Computed properties of NaAg11Sb4O16 (P2)

This crystal was built from Ag3SbO4 (P4122) by replacing 8.33% of the Ag by Na in an ordered pattern. The last HSE06 run on this cell left a force of 0.08 eV/Å, so it isn't at rest in the electronic state that this run found.

We optimised the atoms and lattice with plane-wave HSE06 in our DFT code, keeping the symmetry. We then ran G0W0@r2SCAN (VASP) on the result.

Computing times, on virtual CPUs of a shared AMD EPYC server
Method | k-points | One run
HSE06 (our DFT code) | 3×3×3 | 2.2 min on 6 CPUs
r2SCAN (our DFT code) | 3×3×3 | 1.9 min on 2 CPUs
SCAN (VASP) | 3×3×3 | not given
HISS (our DFT code) | 3×3×3 | 4.4 min on 6 CPUs
G0W0@r2SCAN (VASP) | 2×2×1 | not given
One run is the wall time to compute the 32-atom cell from scratch, at fixed geometry with those k-points, plus any analysis of its bands, orbitals and charges, which differs between methods. Semilocal runs correct the energies, forces and stresses of HISS (our DFT code) for a coarse k-mesh, and a single run's time leaves them out.

The G0W0@r2SCAN k-mesh misses a band edge, which was reached by a step of 0.12 eV along the r2SCAN bands. Spin-orbit coupling is left out of the properties listed below, though the crystal holds Sb.

The crystal is monoclinic, P2 (No. 3), with a = 7.104 Å, b = 7.200 Å, c = 8.772 Å, β = 90.3°. Its sites are O 2e (0.080, 0.694, 0.263), 2e (0.702, 0.913, 0.019), 2e (0.095, 0.305, 0.230), 2e (0.306, 0.096, 0.518), 2e (0.302, 0.526, 0.020), 2e (0.480, 0.702, 0.228), 2e (0.305, 0.489, 0.476), 2e (0.488, 0.315, 0.272); Na 1a (0, 0.745, 0); Ag 2e (0.186, 0.997, 0.243), 1b (0, 0.174, 1/2), 1a (0, 0.264, 0), 2e (0.730, 0.006, 0.249), 1b (0, 0.733, 1/2), 1c (1/2, 0.202, 0), 2e (0.202, 0.481, 0.748), 1d (1/2, 0.804, 1/2); Sb 1c (1/2, 0.730, 0), 2e (0.279, 0.506, 0.248), 1d (1/2, 0.287, 1/2).

Method | Band gap (eV) | Formation energy (eV/atom) | Volume per atom (Å³) | Harmonic-mean electron mass (m_e)
HSE06 | 1.25 | −0.730 | 14.02 | 0.362
G0W0@r2SCAN | 1.12 | n/a | n/a | n/a

PBEsol in our DFT code disagrees on the band gap, giving 0.00 eV. Local-orbital PBEsol in the program SIESTA disagrees on the band gap, giving 0.10 eV.

At 0 K, the machine-learned potential SevenNet-0 finds a vibration that is very soft or unstable.